Monoclinic Ca2LaYGa4SiGe3 from first principles

Ca2LaYGa4SiGe3 was built from CaLaAl2Si2 (P-3m1) by replacing 50% of the La by Y in an ordered pattern, then replacing Al by Ga, then replacing 75% of the Si by Ge in an ordered pattern.

The geometry is from r2SCAN (500 eV cutoff) under symmetry constraints. Values from PBEsol and the machine-learned potential MACE-MPA-0 follow a separate relaxation.

Computing times, on virtual CPUs of a shared AMD EPYC server
Method | k-points | One run
r2SCAN | 7×5×7 | 4.5 min on 1 CPU
PBEsol | 7×5×7 | 2.3 min on 1 CPU
r2SCAN+SOC | 7×5×7 | 3.8 min on 4 CPUs
HSE06 | 7×5×7 | 2.9 min on 12 CPUs
MACE-MPA-0 | n/a | under 1 s on 1 CPU
One run is the wall time to compute the 12-atom cell from scratch, at fixed geometry with those k-points, plus any analysis of its bands, orbitals and charges, which differs between methods.

The density of states is a broadened average over interpolated bands, and can be 20% or more from the value at the Fermi level itself. The k-mesh alone can make changes of about 3% in the density of states, so its trend here is hardly resolved.

data_Ca2LaYGa4SiGe3
_symmetry_space_group_name_H-M 'Cm'
_symmetry_Int_Tables_number 8
_cell_length_a 19.618
_cell_length_b 4.127
_cell_length_c 7.127
_cell_angle_alpha 90
_cell_angle_beta 111.13
_cell_angle_gamma 90
loop_
_atom_site_label
_atom_site_fract_x
_atom_site_fract_y
_atom_site_fract_z
Ga1 0.111 0 0.4388
Ga2 0.6057 0 0.9442
Ga3 0.8962 0 0.5603
Ga4 0.3925 0 0.0615
Ge1 0.3562 0 0.6842
Ge2 0.851 0 0.189
Si1 0.6443 0 0.3071
Ge3 0.1431 0 0.8149
Ca1 0.999 0 0.0017
Ca2 0.5024 0 0.4996
Y1 0.2487 0 0.2511
La1 0.7498 0 0.7474

At 0 K, MACE-MPA-0 finds no imaginary vibration in a supercell of 24 atoms.

Property | r2SCAN | PBEsol | MACE-MPA-0
Formation energy (eV/atom) | −0.659 | −0.616 | −0.594
Volume per atom (Å³) | 22.43 | 21.66 | 22.64
Bulk modulus (GPa) | n/a | n/a | 58
Density of states within 0.4 eV of E_F (states/eV per atom) | 0.33 | 0.36 | n/a

It has no band gap in r2SCAN. It has none in HSE06 either.